Relaxed structures from a DFT study of 2H-WSe2 (P63/mmc) with Nb on 3.12% of the W sites (5.0×10²⁰ cm⁻³); bulk layered crystal, periodic array of neutral dopants, at the undoped r2SCAN+rVV10 lattice

They can include metastable forms, forms that only their symmetry keeps from distorting, and reference structures, such as a clean host or a free molecule. Many lattices were held, and may come from another functional.

A doped cell (1 Nb, 64 Se and 31 W atoms), relaxed in r2SCAN+rVV10 on the undoped crystal's lattice:
96
Lattice="0 0 13.1509 13.2001 0 0 6.6001 11.4316 0" pbc="T T T"
Se 1.647 0.951 1.626
Se 4.95 0.953 1.621
Se 8.253 0.951 1.626
Se 11.55 0.989 1.604
Se 3.3 3.81 1.621
Se 6.6 3.81 1.621
Se 9.899 3.819 1.619
Se 13.202 3.819 1.619
Se 4.95 6.672 1.626
Se 8.256 6.663 1.619
Se 11.55 6.668 1.619
Se 14.844 6.663 1.619
Se 6.632 9.508 1.604
Se 9.908 9.524 1.619
Se 13.192 9.524 1.619
Se 16.469 9.508 1.604
W 3.298 1.904 3.288
W 6.602 1.904 3.288
W 9.9 1.921 3.288
W 13.2 1.921 3.288
W 4.95 4.765 3.288
W 8.252 4.764 3.288
W 11.55 4.766 3.288
W 14.848 4.764 3.288
W 6.614 7.613 3.288
W 9.903 7.62 3.288
W 13.198 7.62 3.288
W 16.487 7.613 3.288
W 8.264 10.471 3.288
W 11.55 10.477 3.288
W 14.836 10.471 3.288
Nb 18.15 10.479 3.288
Se 1.647 0.951 4.95
Se 8.253 0.951 4.95
Se 4.95 6.672 4.95
Se 4.95 0.953 4.954
Se 11.55 0.989 4.971
Se 3.3 3.81 4.954
Se 6.6 3.81 4.954
Se 9.899 3.819 4.957
Se 13.202 3.819 4.957
Se 8.256 6.663 4.957
Se 11.55 6.668 4.957
Se 14.844 6.663 4.957
Se 6.632 9.508 4.971
Se 9.908 9.524 4.957
Se 13.192 9.524 4.957
Se 16.469 9.508 4.971
Se 3.3 1.905 8.194
Se 6.6 1.905 8.194
Se 9.9 1.905 8.194
Se 13.2 1.905 8.194
Se 4.95 4.763 8.194
Se 8.25 4.763 8.195
Se 11.55 4.763 8.195
Se 14.85 4.763 8.195
Se 6.6 7.621 8.194
Se 9.9 7.621 8.195
Se 13.2 7.621 8.195
Se 16.5 7.621 8.194
Se 8.25 10.479 8.194
Se 11.55 10.479 8.195
Se 14.85 10.479 8.194
Se 18.15 10.479 8.193
W 1.65 0.953 9.863
W 4.95 0.953 9.863
W 8.25 0.953 9.863
W 11.55 0.953 9.863
W 3.3 3.81 9.863
W 6.6 3.81 9.863
W 9.9 3.81 9.863
W 13.2 3.81 9.863
W 4.95 6.668 9.863
W 8.25 6.669 9.863
W 11.55 6.668 9.863
W 14.851 6.669 9.863
W 6.6 9.526 9.863
W 9.9 9.527 9.863
W 13.2 9.527 9.863
W 16.5 9.526 9.863
Se 3.3 1.905 11.532
Se 6.6 1.905 11.532
Se 9.9 1.905 11.532
Se 13.2 1.905 11.532
Se 4.95 4.763 11.532
Se 8.25 4.763 11.532
Se 11.55 4.763 11.532
Se 14.85 4.763 11.532
Se 6.6 7.621 11.532
Se 9.9 7.621 11.532
Se 13.2 7.621 11.532
Se 16.5 7.621 11.532
Se 8.25 10.479 11.532
Se 11.55 10.479 11.532
Se 14.85 10.479 11.532
Se 18.15 10.479 11.533
